Relaxed structures: YCrO3

In YCrO3, every Y atom was replaced by La or Lu. Each began in the structure of YCrO3, and the atoms and the lattice relaxed within its symmetry.

LaCrO3 (Pnma), spin-polarized, not the ground state, relaxed in PBE:
{"group": "Pnma", "cell": {"a": 5.558, "b": 7.829, "c": 5.535}, "sites": [["Cr", "4a", 0, 0, 0], ["La", "4c", 0.0351, 0.25, 0.493], ["O", "4c", 0.0149, 0.75, 0.0751], ["O", "8d", 0.2142, 0.5402, 0.7143]]}

LuCrO3 (Pnma), spin-polarized, not the ground state, relaxed in PBE:
{"group": "Pnma", "cell": {"a": 5.547, "b": 7.54, "c": 5.2}, "sites": [["Cr", "4a", 0, 0, 0], ["Lu", "4c", 0.0726, 0.25, 0.4779], ["O", "4c", 0.0441, 0.75, 0.1198], ["O", "8d", 0.1949, 0.5606, 0.6893]]}

LaCrO3 (Pnma), held on the lattice of YCrO3, spin-polarized, relaxed in PBE:
{"group": "Pnma", "cell": {"a": 5.578, "b": 7.589, "c": 5.266}, "sites": [["Cr", "4a", 0, 0, 0], ["La", "4c", 0.0398, 0.25, 0.4905], ["O", "4c", 0.0134, 0.75, 0.066], ["O", "8d", 0.2142, 0.5359, 0.711]]}
